Relaxed structures: CuIn

Films of CuIn with (100) faces were cut to different thicknesses. Each has the bulk's composition, and bare surfaces. The in-plane lattice was held at the bulk's, and all atoms relaxed.

The (100) surface of CuIn (I4/m), 4.7 Å film, relaxed in r2SCAN:
8
Lattice="3.4565 0 0 0 9.3974 0 0 0 16.5819" pbc="T T F"
In 1.728 2.8 6.819
In 1.728 5.752 6.774
Cu 0 0.772 7.315
Cu 1.728 8.332 7.598
Cu 1.728 1.066 8.984
Cu 0 8.626 9.267
In 1.728 3.645 9.808
In 1.728 6.597 9.763

The (100) surface of CuIn (I4/m), 4.7 Å film, relaxed in PBEsol:
8
Lattice="3.3493 0 0 0 9.4117 0 0 0 16.5819" pbc="T T F"
In 1.675 2.808 6.797
In 1.675 5.751 6.805
Cu 0 0.747 7.29
Cu 1.675 8.323 7.58
Cu 1.675 1.089 9.002
Cu 0 8.664 9.292
In 1.675 3.661 9.776
In 1.675 6.604 9.784

The (100) surface of CuIn (I4/m), 9.4 Å film, relaxed in r2SCAN:
16
Lattice="3.4565 0 0 0 9.3974 0 0 0 21.2868" pbc="T T F"
In 1.728 5.843 6.579
In 1.728 2.894 7.01
Cu 0 0.822 7.361
Cu 1.728 8.38 7.528
Cu 1.728 1.035 9.075
Cu 0 8.631 9.304
In 1.728 6.518 9.486
In 1.728 3.567 10.057
In 0 1.131 11.23
In 0 7.578 11.801
Cu 1.728 5.465 11.983
Cu 0 3.664 12.212
Cu 0 5.716 13.759
Cu 1.728 3.877 13.926
In 0 1.805 14.277
In 0 8.253 14.708

The (100) surface of CuIn (I4/m), 9.4 Å film, relaxed in PBEsol:
16
Lattice="3.3493 0 0 0 9.4117 0 0 0 21.2868" pbc="T T F"
In 1.675 5.832 6.592
In 1.675 2.897 7.021
Cu 0 0.793 7.338
Cu 1.675 8.362 7.522
Cu 1.675 1.05 9.082
Cu 0 8.648 9.327
In 1.675 6.508 9.476
In 1.675 3.577 10.031
In 0 1.128 11.256
In 0 7.61 11.811
Cu 1.675 5.47 11.96
Cu 0 3.656 12.205
Cu 0 5.756 13.765
Cu 1.675 3.913 13.949
In 0 1.808 14.266
In 0 8.285 14.694

The (100) surface of CuIn (I4/m), 14.1 Å film, relaxed in r2SCAN:
24
Lattice="3.4565 0 0 0 9.3974 0 0 0 25.9918" pbc="T T F"
In 1.728 5.823 6.655
In 1.728 2.857 6.998
Cu 0 0.766 7.323
Cu 1.728 8.348 7.569
Cu 1.728 1.035 9.039
Cu 0 8.621 9.339
In 1.728 6.546 9.582
In 1.728 3.606 10.005
In 0 1.171 11.144
In 0 7.6 11.928
Cu 1.728 5.478 12.024
Cu 0 3.714 12.147
Cu 0 5.684 13.845
Cu 1.728 3.919 13.968
In 0 1.798 14.064
In 0 8.226 14.848
In 1.728 5.791 15.986
In 1.728 2.852 16.409
Cu 0 0.776 16.653
Cu 1.728 8.362 16.953
Cu 1.728 1.05 18.423
Cu 0 8.631 18.669
In 1.728 6.54 18.994
In 1.728 3.575 19.336

The (100) surface of CuIn (I4/m), 14.1 Å film, relaxed in PBEsol:
24
Lattice="3.3493 0 0 0 9.4117 0 0 0 25.9918" pbc="T T F"
In 1.675 5.805 6.686
In 1.675 2.859 6.985
Cu 0 0.743 7.282
Cu 1.675 8.332 7.551
Cu 1.675 1.055 9.027
Cu 0 8.645 9.345
In 1.675 6.546 9.573
In 1.675 3.619 9.972
In 0 1.16 11.158
In 0 7.641 11.935
Cu 1.675 5.485 12.006
Cu 0 3.691 12.148
Cu 0 5.721 13.844
Cu 1.675 3.926 13.986
In 0 1.77 14.057
In 0 8.252 14.834
In 1.675 5.792 16.019
In 1.675 2.865 16.418
Cu 0 0.766 16.646
Cu 1.675 8.356 16.965
Cu 1.675 1.08 18.441
Cu 0 8.669 18.71
In 1.675 6.552 19.007
In 1.675 3.606 19.306
